Relaxed structures from a DFT study of Er on Zr's site in PbZrO3 (Pbam)

They can include metastable forms and reference structures, such as a clean host or a free molecule. Learned potentials proposed many of the starting structures, and made any amorphous part.

A periodic cell (ErO96Pb32Zr31, atomic moments summing to 0.9 μB), relaxed in r2SCAN:
160
Lattice="0 11.8259 -8.2202 0 -11.8259 -8.2202 -11.8314 0 -8.2202" pbc="T T T"
O -9.011 0.132 -22.384
Pb -10.762 1.499 -20.751
O -10.49 -1.864 -20.548
O -10.149 3.821 -20.467
O -5.877 0.015 -18.868
O -11.714 0.113 -18.946
O -11.786 -5.864 -18.67
O -11.796 5.923 -18.699
O -8.79 -0.067 -18.631
Zr -10.402 -7.381 -18.514
Zr -10.273 -1.464 -18.511
Zr -7.447 1.467 -18.495
Zr -10.39 4.422 -18.462
O -11.657 -8.981 -18.254
O -9.082 -3.122 -18.262
O -6.12 -2.796 -18.275
O -5.73 2.834 -18.24
O -11.716 2.894 -18.13
O -8.709 3.038 -18.128
Pb -10.608 -10.347 -16.472
Pb -7.64 -7.443 -16.477
O -9.992 -6.989 -16.525
Pb -10.072 -4.39 -16.451
O -10.658 -1.15 -16.456
Pb -10.601 1.53 -16.455
Pb -4.704 1.517 -16.458
O -7.697 -4.771 -16.44
Pb -7.13 -1.524 -16.444
O -4.73 -1.144 -16.441
O -7.062 1.107 -16.436
O -1.181 1.13 -16.442
Pb -7.634 4.373 -16.423
O -10.03 4.819 -16.432
O -7.699 7.057 -16.446
Pb -10.072 7.441 -16.435
O -11.628 2.816 -14.654
O -8.533 -8.678 -14.63
O -9.05 -3.084 -14.632
O -3.135 -3.095 -14.634
O -6.092 -2.821 -14.627
O -5.707 2.81 -14.643
O -8.665 3.096 -14.642
O -2.735 3.129 -14.633
O -9.03 8.769 -14.639
O -11.568 -9.231 -14.543
Zr -7.44 -10.367 -14.384
Er -10.402 -7.377 -14.417
Zr -4.482 -7.381 -14.398
Zr -7.335 -4.444 -14.371
Zr -10.29 -1.471 -14.392
Zr -4.386 -1.482 -14.38
Zr -7.439 1.457 -14.387
Zr -1.58 1.465 -14.411
Zr -10.402 4.448 -14.388
Zr -4.494 4.453 -14.38
Zr -7.33 7.384 -14.383
Zr -10.301 10.338 -14.368
O -5.927 -5.935 -14.229
O -8.872 0.006 -14.249
O -2.969 -0.008 -14.221
O -5.928 5.899 -14.25
O -2.953 -5.909 -14.009
O -11.822 0.01 -14.017
O -5.906 -0.005 -14.001
O -8.872 5.924 -14.009
O -2.988 5.939 -13.989
O -8.852 -5.862 -13.896
O -0.051 -0.052 -13.947
Pb -4.75 -10.36 -12.351
Pb -7.683 -7.406 -12.423
Pb -1.792 -7.374 -12.35
Pb -10.665 1.459 -12.355
O -10.183 4.065 -12.352
Pb -1.751 4.524 -12.399
O -7.232 -9.997 -12.318
O -4.265 -7.748 -12.332
Pb -10.049 -4.451 -12.324
Pb -4.111 -4.446 -12.317
O -1.63 -4.071 -12.332
O -7.503 -4.031 -12.319
O -4.575 -1.851 -12.324
O -10.492 -1.805 -12.328
Pb -7.073 -1.473 -12.311
Pb -1.176 -1.488 -12.297
Pb -4.758 1.464 -12.339
O -7.225 1.828 -12.336
O -1.32 1.863 -12.337
O -4.302 4.072 -12.338
Pb -7.703 4.449 -12.344
Pb -10.029 7.358 -12.316
Pb -4.124 7.394 -12.316
O -7.523 7.765 -12.336
O -4.579 9.987 -12.327
Pb -7.06 10.357 -12.267
O -8.864 -5.944 -10.697
O -5.877 0.012 -10.655
O -8.841 5.91 -10.705
O -2.931 5.9 -10.662
O -2.921 -5.924 -10.646
O -11.801 0.023 -10.638
O -5.879 -5.885 -10.424
O -8.828 -0.032 -10.423
O -2.883 -0.04 -10.429
O -5.888 5.931 -10.428
Zr -1.525 -10.352 -10.289
Zr -4.49 -7.377 -10.288
Zr -7.335 -4.457 -10.289
Zr -1.411 -4.434 -10.278
Zr -10.282 -1.466 -10.279
Zr -4.359 -1.458 -10.278
Zr -7.435 1.468 -10.279
Zr -1.52 1.501 -10.281
Zr -4.478 4.443 -10.29
Zr -7.325 7.372 -10.285
Zr -1.409 7.376 -10.281
Zr -4.364 10.365 -10.274
O -0.23 -2.747 -10.074
O -8.683 3.077 -10.06
O -2.767 -8.732 -10.027
O -9.071 -3.11 -10.031
O -3.162 -3.114 -10.038
O -6.112 -2.809 -10.02
O -5.726 2.826 -10.031
O -2.798 3.061 -9.996
O -3.148 8.723 -10.016
O -0.192 9.024 -10.033
Pb -1.761 -7.409 -8.263
O -4.11 -7.043 -8.225
O -1.76 -4.77 -8.22
Pb -4.18 -4.375 -8.216
Pb -7.111 -1.549 -8.24
Pb -1.229 -1.524 -8.201
O -10.649 -1.116 -8.207
O -4.726 -1.128 -8.225
O -7.093 1.134 -8.216
O -1.175 1.082 -8.229
Pb -4.684 1.528 -8.239
Pb -1.721 4.381 -8.236
O -4.14 4.782 -8.223
O -1.76 7.059 -8.223
Pb -4.16 7.437 -8.222
Pb -1.215 10.285 -8.224
O -3.159 -3.078 -6.421
O -6.078 -2.839 -6.44
O -0.193 -2.795 -6.38
O -5.664 2.774 -6.382
O -2.737 3.109 -6.418
O -0.172 9.005 -6.411
Zr -1.43 -4.421 -6.154
Zr -4.386 -1.462 -6.161
Zr -1.528 1.465 -6.179
Zr -1.417 7.379 -6.163
O -2.966 0.014 -6.017
O -0.004 5.903 -6.008
O -0.096 -5.884 -5.864
O -5.938 -0.025 -5.779
O -1.667 -4.029 -4.094
Pb -1.151 -1.453 -4.113
O -1.316 1.834 -4.119
O -2.927 -0.014 -2.211

A periodic cell (ErO48Pb16Zr15, charge +1), relaxed in HSE06:
80
Lattice="-5.9157 0 8.2202 5.9157 0 8.2202 0 11.8259 0" pbc="T T T"
O 0.286 2.535 1.934
O -0.13 9.005 1.873
Er 1.438 4.441 2.05
Zr -1.421 7.392 2.075
Zr 1.496 10.303 2.124
O -0.127 5.923 2.377
O -0.098 11.766 2.53
Pb 0.965 1.454 3.772
Pb -1.783 4.523 4.017
O -1.308 1.855 4.101
O -1.651 7.789 4.134
O 1.59 3.479 4.237
Pb 1.793 7.354 4.203
O 1.338 9.97 4.152
Pb -1.188 10.251 4.202
O 0.383 0.35 5.572
O 2.995 5.821 5.749
O -2.881 5.903 5.781
O 0.097 5.942 5.941
O -2.72 11.693 6.062
O 3.18 11.67 6.085
Zr -1.503 1.539 6.17
Zr 4.407 1.477 6.179
Zr 1.451 4.367 6.194
Zr -1.367 7.348 6.169
Zr -4.295 10.41 6.198
Zr 1.617 10.385 6.153
O -0.261 9.126 6.333
O -2.831 3.003 6.39
O -3.187 8.671 6.373
O 2.76 8.717 6.404
O 0.041 2.962 6.633
O 3.089 2.981 6.575
O -1.229 1.091 8.25
Pb -4.727 1.486 8.152
Pb 1.176 1.534 8.241
Pb -1.722 4.384 8.185
Pb 4.132 4.362 8.19
O -4.084 4.818 8.151
O 1.779 4.755 8.225
O -1.751 7.126 8.228
O 4.159 7.089 8.228
Pb -4.111 7.442 8.183
Pb 4.739 10.28 8.19
O 1.141 10.678 8.178
O 4.756 1.136 8.252
Pb 1.805 7.495 8.286
Pb -1.189 10.232 8.257
O -4.652 10.68 8.274
O 2.816 8.822 10.002
O -0.093 8.916 10.033
O 0.255 2.75 10.126
O 3.191 3.136 10.05
O -2.544 3.199 10.08
O -3.045 8.854 10.09
Zr 4.282 1.439 10.245
Zr -1.549 1.456 10.307
Zr 1.42 4.473 10.283
Zr -1.426 7.403 10.326
Zr 1.493 10.35 10.289
O 2.837 0.067 10.387
O -0.114 5.803 10.437
O 2.898 5.969 10.638
O -0.11 11.756 10.616
O -3.329 0.377 10.78
O -2.955 5.985 10.814
Pb 1.134 1.515 12.245
Pb -1.655 4.458 12.158
O 1.607 4.101 12.32
O -1.26 1.801 12.367
O -1.551 7.778 12.371
O 1.373 10.059 12.36
Pb 1.822 7.424 12.454
Pb -1.103 10.311 12.514
O 0.142 0.066 14.135
O 0.092 5.995 14.255
Zr 1.435 4.442 14.382
Zr -1.4 7.348 14.389
O -0.2 9.047 14.605
O 0.126 2.902 14.672

A periodic cell (ErO48Pb16Zr15, net moment 1 μB), relaxed in HSE06:
80
Lattice="-5.9157 0 8.2202 5.9157 0 8.2202 0 11.8259 0" pbc="T T T"
O 0.25 2.583 1.933
O -0.172 9.028 1.857
Er 1.417 4.459 2.035
Zr -1.421 7.413 2.082
O -0.11 5.967 2.36
O -0.027 11.792 2.522
Pb 0.985 1.526 3.925
Pb -1.784 4.533 4.034
O -1.322 1.839 4.127
O -1.653 7.796 4.139
O 1.356 9.984 4.138
O 1.671 3.774 4.229
Pb 1.821 7.379 4.165
Pb -1.133 10.325 4.182
O 0.165 0.155 5.719
O -2.9 5.919 5.757
O 2.986 5.868 5.783
O 0.067 5.947 5.991
O 3.077 11.744 6.077
O -2.827 11.751 6.072
Zr -1.525 1.507 6.184
Zr 4.401 1.465 6.179
Zr 1.44 4.42 6.216
Zr -1.384 7.367 6.171
Zr -4.332 10.397 6.186
Zr 1.589 10.381 6.165
O -2.801 3.043 6.423
O -3.178 8.698 6.394
O 2.763 8.724 6.407
O -0.232 9.082 6.361
O 0.114 2.906 6.539
O 3.128 3.029 6.541
O -4.061 4.841 8.132
O -1.171 1.113 8.236
Pb -4.731 1.472 8.214
Pb 1.18 1.531 8.232
Pb 4.142 4.346 8.212
Pb -1.742 4.359 8.202
O 1.81 4.768 8.249
O -1.758 7.119 8.229
O 4.15 7.102 8.231
Pb -4.119 7.452 8.195
Pb 4.742 10.258 8.199
O 1.169 10.65 8.212
O 4.755 1.137 8.254
Pb 1.804 7.498 8.258
Pb -1.177 10.238 8.255
O -4.713 10.67 8.251
O 2.773 8.777 10.03
O 0.274 2.765 10.107
O -2.591 3.136 10.054
O 3.194 3.116 10.054
O -3.099 8.774 10.07
O -0.151 8.977 10.06
Zr -1.545 1.417 10.283
Zr 4.329 1.446 10.271
Zr 1.418 4.47 10.298
Zr -1.415 7.383 10.316
Zr -4.377 10.328 10.32
Zr 1.517 10.357 10.297
O 2.916 0.017 10.423
O -0.052 5.855 10.423
O -3.09 0.118 10.468
O -0.02 11.804 10.636
O 2.925 5.947 10.674
O -2.919 5.971 10.788
Pb 1.118 1.51 12.249
Pb -1.78 4.399 12.223
O 1.641 4.088 12.327
O -1.308 1.782 12.353
Pb 1.829 7.405 12.424
O -1.58 7.789 12.366
O 1.345 10.039 12.36
Pb -1.104 10.308 12.457
O 0.072 0.03 14.105
O 0.067 5.965 14.254
Zr 1.432 4.431 14.379
Zr -1.401 7.344 14.39
O 0.153 2.869 14.646
O -0.204 9.029 14.606

A periodic cell (ErO48Pb16Zr15, charge -1), relaxed in HSE06:
80
Lattice="-5.9157 0 8.2202 5.9157 0 8.2202 0 11.8259 0" pbc="T T T"
O -0.128 8.946 1.784
O 0.235 2.594 1.899
Er 1.386 4.463 2.026
Zr -1.437 7.415 2.073
O -0.187 5.905 2.312
O -0.1 11.708 2.396
Pb 1.127 1.522 3.97
Pb -1.81 4.505 3.987
O -1.337 1.745 4.109
O -1.667 7.782 4.123
O 1.33 10.024 4.115
O 1.708 4.001 4.194
Pb 1.843 7.365 4.175
Pb -1.136 10.406 4.182
O -2.922 5.902 5.725
O 2.976 5.912 5.819
O -0.004 11.801 5.846
O 0.037 5.934 6
O -2.918 11.783 6.045
O 3.004 11.789 6.048
Zr -1.535 1.47 6.152
Zr 4.381 1.471 6.157
Zr 1.42 4.429 6.165
Zr -1.405 7.361 6.152
Zr -4.366 10.376 6.169
Zr 1.553 10.385 6.16
O 0.154 2.841 6.419
O -2.808 3.04 6.401
O -3.178 8.708 6.395
O 2.754 8.726 6.38
O -0.194 8.996 6.39
O 3.119 3.046 6.487
O -4.065 4.821 8.116
O 4.729 1.139 8.216
O -1.176 1.162 8.223
Pb -4.746 1.492 8.202
Pb 1.181 1.527 8.198
Pb -1.782 4.351 8.177
Pb 4.119 4.361 8.201
O 1.794 4.747 8.233
O -1.775 7.088 8.21
O 4.134 7.093 8.22
Pb -4.124 7.46 8.221
Pb 1.791 7.485 8.209
Pb -1.168 10.259 8.203
Pb 4.741 10.278 8.243
O -4.737 10.671 8.217
O 1.182 10.654 8.217
O -3.092 8.794 10.021
O 2.78 8.783 10.014
O -0.155 8.98 10.021
O 0.266 2.751 10.089
O -2.624 3.136 10.052
O 3.203 3.132 10.061
Zr -1.548 1.429 10.263
Zr 4.359 1.435 10.269
Zr 1.397 4.46 10.273
Zr -1.42 7.387 10.286
Zr -4.389 10.343 10.29
Zr 1.516 10.354 10.285
O -3.063 0.083 10.387
O 2.863 0.052 10.41
O -0.058 5.861 10.39
O -0.046 11.792 10.643
O 2.888 5.947 10.67
O -2.952 6.011 10.717
Pb 1.124 1.484 12.238
Pb -1.851 4.413 12.218
O -1.346 1.796 12.33
O 1.619 4.081 12.307
O -1.594 7.767 12.347
O 1.315 10.022 12.342
Pb 1.821 7.374 12.393
Pb -1.123 10.336 12.422
O 0.022 0.015 14.043
O 0.062 5.967 14.249
Zr 1.421 4.43 14.355
Zr -1.399 7.358 14.387
O 0.143 2.861 14.63
O -0.214 9.035 14.602

A periodic cell (ErO48Pb16Zr15, net moment 1 μB), relaxed in HSE06:
80
Lattice="-5.9157 0 8.2202 5.9157 0 8.2202 0 11.8259 0" pbc="T T T"
O 0.289 2.542 1.737
O -0.11 8.957 1.713
Er 1.415 4.446 2.015
Zr -1.417 7.407 2.068
Zr 1.513 10.35 2.102
O -0.183 5.883 2.294
O -0.11 11.722 2.451
Pb -1.787 4.498 3.981
Pb 1.134 1.45 4.06
O -1.304 1.808 4.1
O -1.651 7.777 4.116
O 1.327 10.016 4.113
O 1.693 4.01 4.188
Pb 1.845 7.334 4.177
Pb -1.171 10.385 4.212
O -2.939 5.92 5.733
O 2.96 5.938 5.829
O -0.01 11.81 5.813
O 0.03 5.927 6.01
O -2.939 11.809 6.018
O 2.941 11.819 6.004
Zr 4.335 1.433 6.131
Zr -4.382 10.375 6.133
Zr -1.542 1.476 6.159
Zr 1.426 4.425 6.161
Zr -1.403 7.361 6.158
Zr 1.532 10.352 6.17
O 0.178 2.823 6.423
O -2.778 3.058 6.416
O 3.163 3.07 6.45
O -3.154 8.756 6.424
O 2.79 8.752 6.404
O -0.193 9.004 6.38
O -4.022 4.859 8.12
O 4.681 1.091 8.212
O -1.182 1.159 8.222
Pb -4.912 1.403 8.174
Pb 1.179 1.529 8.205
Pb -1.74 4.357 8.189
Pb 4.133 4.37 8.21
O 1.808 4.727 8.24
O -1.754 7.098 8.214
O 4.134 7.079 8.224
Pb -4.122 7.443 8.222
Pb 1.805 7.448 8.209
Pb -1.203 10.246 8.22
Pb 4.676 10.223 8.22
O 1.179 10.66 8.217
O -4.755 10.898 8.221
O -3.088 8.829 10.003
O 2.792 8.787 10.014
O -0.165 8.995 10.043
O 0.281 2.744 10.09
O 3.241 3.142 10.095
O -2.593 3.157 10.059
Zr -1.554 1.435 10.259
Zr 4.335 1.406 10.3
Zr 1.407 4.453 10.284
Zr -1.417 7.38 10.287
Zr 1.508 10.342 10.27
O -3.057 0.083 10.419
O 2.85 0.058 10.428
O -0.044 5.865 10.393
O -0.055 11.788 10.648
O -2.956 6.027 10.716
O 2.891 5.958 10.669
Pb 1.124 1.479 12.235
Pb -1.848 4.403 12.229
O -1.327 1.822 12.336
O 1.609 4.077 12.325
O 1.312 10.024 12.341
Pb -1.146 10.339 12.344
Pb 1.831 7.359 12.354
O -1.574 7.77 12.356
O -0.022 11.817 14.029
O 0.032 5.904 14.268
Zr 1.467 4.445 14.375
Zr -1.383 7.349 14.386
O 0.235 2.76 14.733
O -0.157 9.002 14.69

A periodic cell (ErO48Pb16Zr15, charge +3), relaxed in HSE06:
80
Lattice="-5.9157 0 8.2202 5.9157 0 8.2202 0 11.8259 0" pbc="T T T"
O -0.495 9.245 1.461
O 0.044 2.707 1.634
Zr -1.515 1.418 2.104
Er 1.344 4.46 2.097
O 0.359 6.538 2.574
O 0.075 11.729 2.637
Pb 1.991 7.432 3.78
O -1.378 1.753 4.114
O -1.682 7.759 4.114
Pb -1.342 10.477 4.067
O 1.762 4.099 4.245
O 1.429 9.511 4.158
Pb 1.217 1.462 4.262
Pb -1.845 4.475 4.314
O 2.518 6.525 5.702
O -3.04 5.924 5.82
O -0.021 11.724 5.777
O 2.738 0.174 5.888
O -2.974 0.019 5.987
Zr 4.344 1.426 6.15
O -0.215 5.731 6.073
Zr -1.4 7.398 6.143
Zr -4.3 10.345 6.1
Zr -1.549 1.466 6.156
Zr 1.355 4.459 6.173
Zr 1.524 10.356 6.196
O 0.23 2.779 6.345
O -2.757 3.106 6.345
O -3.045 8.785 6.414
O 3.213 3.115 6.495
O -0.019 8.864 6.506
O 3.278 9.322 6.83
Pb 4.917 10.329 7.867
Pb -4.144 7.439 8.139
O -1.21 1.202 8.218
Pb 1.219 1.522 8.243
Pb -4.665 1.584 8.204
Pb -1.817 4.394 8.163
O -4.139 4.735 8.155
O 1.821 4.814 8.201
O 4.118 6.977 8.204
O -1.752 7.096 8.239
Pb 1.749 7.356 8.205
Pb -1.168 10.254 8.178
O -4.659 10.653 8.223
O 1.186 10.709 8.219
O 4.626 0.639 8.254
Pb 4.181 4.303 8.265
O 3.059 2.909 9.948
O -3.286 8.613 10.14
O -0.249 9.068 10.057
Zr -1.546 1.417 10.242
O 0.206 2.815 10.171
O -2.719 3.089 10.166
Zr -1.311 7.353 10.231
O 2.668 8.628 10.15
Zr -4.417 10.386 10.245
Zr 1.495 4.433 10.267
Zr 4.44 7.448 10.263
Zr 1.54 10.353 10.262
O 0.14 5.977 10.356
O -2.944 11.732 10.42
O 0.036 0.022 10.582
O 3.111 5.827 10.606
O 3.016 11.697 10.561
O -2.841 5.958 10.762
Pb 1.175 1.58 12.149
Pb -1.817 4.245 12.163
Pb -1.182 10.351 12.207
O 1.636 4.078 12.328
Pb 1.832 7.413 12.266
O -1.635 7.837 12.343
O 1.297 10.004 12.336
O -1.316 1.689 12.371
O -0.181 5.808 14.264
O -0.225 11.514 14.251
Zr 1.335 4.444 14.386
Zr -1.404 7.379 14.401
O 0.168 2.716 14.694
O -0.001 8.819 14.755

A periodic cell (ErO48Pb16Zr15, charge +2, net moment 1 μB), relaxed in HSE06:
80
Lattice="-5.9157 0 8.2202 5.9157 0 8.2202 0 11.8259 0" pbc="T T T"
O 0.076 2.725 1.711
O -0.375 9.163 1.67
Er 1.366 4.462 2.094
Zr -1.452 7.42 2.068
O 0.353 6.485 2.628
O 0.08 11.749 2.604
Pb 1.996 7.426 3.781
Pb -1.327 10.444 4.02
O -1.36 1.766 4.122
O -1.707 7.77 4.128
Pb 1.191 1.473 4.239
O 1.744 4.053 4.236
O 1.411 9.496 4.152
Pb -1.847 4.45 4.31
O 2.538 6.425 5.661
O -3.049 5.937 5.803
O -0.027 11.726 5.76
O 2.798 0.107 5.921
O -2.976 0.016 6.009
O -0.22 5.738 6.067
Zr -4.347 10.369 6.123
Zr -1.55 1.449 6.157
Zr 4.353 1.419 6.157
Zr 1.356 4.465 6.166
Zr -1.423 7.39 6.153
Zr 1.512 10.337 6.18
O -2.741 3.113 6.334
O 0.23 2.778 6.362
O -3.083 8.775 6.426
O 3.22 3.139 6.453
O -0.062 8.871 6.509
O 3.08 9.073 6.708
Pb 4.793 10.296 8.005
Pb -4.152 7.464 8.139
O 4.706 0.897 8.232
O -1.194 1.184 8.217
Pb 1.208 1.54 8.25
Pb -4.738 1.564 8.196
Pb 4.167 4.299 8.245
Pb -1.815 4.375 8.168
O -4.133 4.753 8.15
O 1.832 4.787 8.195
O 4.164 6.988 8.223
O -1.776 7.087 8.239
Pb 1.789 7.433 8.176
Pb -1.171 10.254 8.178
O -4.66 10.619 8.239
O 1.191 10.69 8.212
O 3.07 2.939 9.968
O -0.226 9.053 10.049
O 0.214 2.812 10.136
O -2.702 3.095 10.148
O -3.265 8.608 10.138
O 2.712 8.658 10.113
Zr -1.548 1.419 10.246
Zr -1.308 7.349 10.229
Zr -4.415 10.372 10.242
Zr 4.402 1.451 10.318
Zr 1.488 4.437 10.264
Zr 1.548 10.361 10.261
O 0.117 5.956 10.366
O -2.926 11.733 10.444
O 3.051 11.693 10.49
O 0.042 0.016 10.597
O 3.095 5.83 10.624
O -2.84 5.959 10.768
Pb 1.14 1.581 12.22
Pb -1.822 4.245 12.209
Pb -1.155 10.373 12.232
O -1.313 1.731 12.349
O 1.629 4.078 12.326
Pb 1.831 7.416 12.277
O -1.639 7.833 12.327
O 1.329 10.003 12.329
O -0.132 11.647 14.172
O -0.177 5.818 14.255
Zr 1.334 4.464 14.384
Zr -1.423 7.399 14.385
O 0.182 2.75 14.646
O -0.07 8.874 14.694

A periodic cell (ErO48Pb16Zr15, charge +1), relaxed in DD-RSH-CAM:
80
Lattice="-5.9157 0 8.2202 5.9157 0 8.2202 0 11.8259 0" pbc="T T T"
O -0.162 9.035 1.916
O 0.288 2.526 1.958
Er 1.419 4.45 2.056
Zr -1.421 7.38 2.08
Zr 1.49 10.309 2.127
O -0.116 5.957 2.351
O -0.083 11.78 2.527
Pb 0.949 1.457 3.766
Pb -1.83 4.474 4.015
O -1.298 1.861 4.092
O -1.661 7.767 4.143
O 1.322 9.973 4.149
O 1.589 3.462 4.246
Pb 1.846 7.378 4.2
Pb -1.14 10.213 4.178
O 0.375 0.348 5.54
O 2.978 5.84 5.778
O -2.901 5.928 5.825
O 0.086 5.916 5.968
Zr 1.622 10.402 6.147
O -2.741 11.739 6.079
O 3.154 11.693 6.084
Zr -1.493 1.542 6.154
Zr 4.398 1.456 6.173
Zr 1.452 4.361 6.193
Zr -1.343 7.319 6.168
Zr -4.276 10.456 6.193
O -2.782 3.034 6.348
O -3.191 8.696 6.349
O -0.258 9.104 6.32
O 2.761 8.739 6.378
O 0.064 2.945 6.629
O 3.117 2.995 6.554
Pb -4.768 1.539 8.128
O -4.087 4.696 8.143
Pb -1.763 4.322 8.172
Pb 4.094 4.293 8.2
O 1.781 4.682 8.232
O -1.741 7.196 8.229
O 4.166 7.191 8.226
Pb -4.064 7.533 8.17
Pb 4.79 10.223 8.159
O 1.146 10.605 8.175
O -1.237 1.164 8.253
O 4.752 1.221 8.251
Pb 1.119 1.582 8.286
Pb 1.841 7.566 8.276
Pb -1.147 10.175 8.253
O -4.653 10.589 8.271
O 2.775 8.81 10.041
O 3.196 3.123 10.078
O -2.528 3.19 10.125
O -3.085 8.824 10.103
O -0.137 8.949 10.07
Zr 4.284 1.422 10.247
O 0.259 2.772 10.167
Zr -1.573 1.418 10.316
Zr 1.419 4.511 10.278
Zr -1.42 7.39 10.326
Zr 1.494 10.374 10.295
O 2.857 0.047 10.379
O -0.102 5.823 10.439
O 2.914 5.957 10.607
O -0.089 11.786 10.557
O -3.34 0.372 10.788
O -2.929 5.97 10.808
Pb -1.676 4.411 12.109
Pb 1.107 1.589 12.232
O 1.649 4.113 12.315
O -1.25 1.77 12.364
O -1.587 7.772 12.373
O 1.343 10.085 12.367
Pb 1.861 7.478 12.484
Pb -1.069 10.244 12.537
O 0.116 0.043 14.213
O 0.074 5.971 14.262
Zr 1.43 4.461 14.381
Zr -1.403 7.311 14.39
O 0.169 2.871 14.616
O -0.213 9.028 14.565

A periodic cell (ErO48Pb16Zr15, net moment 1 μB), relaxed in DD-RSH-CAM:
80
Lattice="-5.9157 0 8.2202 5.9157 0 8.2202 0 11.8259 0" pbc="T T T"
O -0.216 9.068 1.919
O 0.225 2.61 1.955
Er 1.391 4.468 2.033
Zr -1.42 7.412 2.081
O -0.077 6.014 2.33
O 0.026 0.003 2.525
Pb 0.921 1.565 3.979
Pb -1.84 4.524 4.048
O -1.323 1.823 4.135
Pb 1.86 7.382 4.132
O -1.664 7.767 4.145
O 1.348 10.002 4.137
Pb -1.076 10.289 4.121
O 1.683 3.821 4.228
O 0.149 0.154 5.733
O -2.908 5.924 5.779
O 2.974 5.885 5.814
O 0.055 5.934 6.025
O -2.853 11.779 6.116
O 3.058 11.757 6.099
Zr 4.393 1.441 6.172
Zr -1.545 1.499 6.191
Zr 1.431 4.434 6.217
Zr -1.364 7.36 6.172
Zr -4.32 10.42 6.185
Zr 1.593 10.383 6.162
O -2.787 3.057 6.413
O -3.182 8.703 6.37
O 2.772 8.746 6.395
O -0.22 9.065 6.351
O 0.131 2.897 6.501
O 3.141 3.03 6.522
O -4.06 4.776 8.134
O -1.165 1.187 8.232
Pb -4.785 1.506 8.198
Pb 1.142 1.57 8.243
Pb -1.788 4.32 8.206
Pb 4.102 4.288 8.211
O -1.76 7.171 8.231
O 4.155 7.175 8.229
Pb -4.083 7.495 8.186
Pb 1.838 7.539 8.237
Pb 4.777 10.229 8.159
O 1.169 10.593 8.211
O 4.743 1.198 8.257
O 1.81 4.713 8.253
Pb -1.14 10.21 8.26
O -4.718 10.569 8.251
O -2.597 3.119 10.097
O 3.185 3.098 10.069
O -3.142 8.728 10.095
O 2.742 8.759 10.056
O -0.186 9.007 10.104
O 0.278 2.792 10.155
Zr -1.553 1.387 10.282
Zr 4.329 1.445 10.27
Zr 1.414 4.5 10.295
Zr -1.404 7.375 10.311
Zr -4.358 10.334 10.314
Zr 1.533 10.375 10.296
O -3.006 0.027 10.391
O -0.034 5.881 10.408
O 2.956 11.813 10.411
O 0.033 0.027 10.572
O 2.948 5.93 10.662
O -2.901 5.949 10.771
Pb 1.089 1.553 12.205
Pb -1.829 4.353 12.191
O 1.666 4.11 12.329
O -1.295 1.736 12.352
Pb 1.873 7.436 12.44
O -1.606 7.771 12.363
O 1.33 10.083 12.363
Pb -1.066 10.232 12.471
O 0.052 0.008 14.187
O 0.063 5.954 14.271
Zr 1.417 4.442 14.38
Zr -1.4 7.315 14.387
O -0.217 9.02 14.549
O 0.168 2.859 14.633

A periodic cell (ErO48Pb16Zr15, charge -1), relaxed in DD-RSH-CAM:
80
Lattice="-5.9157 0 8.2202 5.9157 0 8.2202 0 11.8259 0" pbc="T T T"
O -0.158 8.964 1.822
O 0.234 2.607 1.927
Er 1.373 4.497 2.029
Zr -1.443 7.404 2.078
O -0.191 5.928 2.294
O -0.085 11.719 2.347
Pb 1.104 1.583 3.962
Pb -1.858 4.454 3.968
O -1.305 1.724 4.107
O -1.69 7.766 4.129
O 1.304 10.046 4.116
O 1.717 4.014 4.197
Pb 1.892 7.416 4.179
Pb -1.09 10.352 4.19
O -2.936 5.911 5.763
O 2.964 5.924 5.864
O -0.015 11.787 5.901
O 0.03 5.925 6.024
Zr -1.536 1.449 6.144
O -2.921 11.793 6.06
O 2.996 11.799 6.061
Zr 4.378 1.446 6.151
Zr 1.418 4.452 6.163
Zr -1.399 7.33 6.152
Zr -4.36 10.408 6.169
Zr 1.559 10.413 6.16
O 2.739 8.733 6.337
O -0.213 8.991 6.348
O 0.179 2.835 6.39
O -2.779 3.045 6.357
O -3.195 8.715 6.365
O 3.142 3.048 6.453
O -4.075 4.693 8.111
O 4.72 1.248 8.215
O -1.192 1.28 8.223
Pb -4.795 1.564 8.193
Pb 1.136 1.609 8.2
Pb -1.824 4.258 8.174
Pb 4.083 4.271 8.2
O 1.782 4.632 8.235
O -1.765 7.192 8.211
O 4.142 7.211 8.218
Pb -4.08 7.546 8.224
Pb 1.831 7.572 8.202
Pb -1.124 10.185 8.2
Pb 4.785 10.206 8.24
O 1.199 10.533 8.215
O -4.722 10.561 8.217
O 0.272 2.768 10.128
O -2.621 3.122 10.103
O 3.216 3.12 10.098
O -3.124 8.78 10.054
O 2.75 8.774 10.054
O -0.184 8.996 10.067
Zr -1.555 1.397 10.264
Zr 4.359 1.404 10.271
Zr 1.391 4.493 10.271
Zr -1.414 7.369 10.288
Zr -4.387 10.366 10.292
Zr 1.518 10.376 10.288
O 2.877 0.037 10.393
O -3.05 0.065 10.372
O -0.049 5.877 10.38
O 2.894 5.936 10.64
O -0.028 11.811 10.588
O -2.931 6.005 10.694
Pb 1.091 1.55 12.219
Pb -1.879 4.357 12.192
O -1.32 1.774 12.327
O 1.645 4.093 12.301
O 1.294 10.045 12.345
Pb 1.86 7.43 12.41
O -1.617 7.754 12.351
Pb -1.085 10.269 12.435
O 0.012 0.002 14.101
O 0.052 5.95 14.262
Zr 1.417 4.449 14.351
Zr -1.394 7.327 14.392
O 0.171 2.846 14.588
O -0.227 9.025 14.56
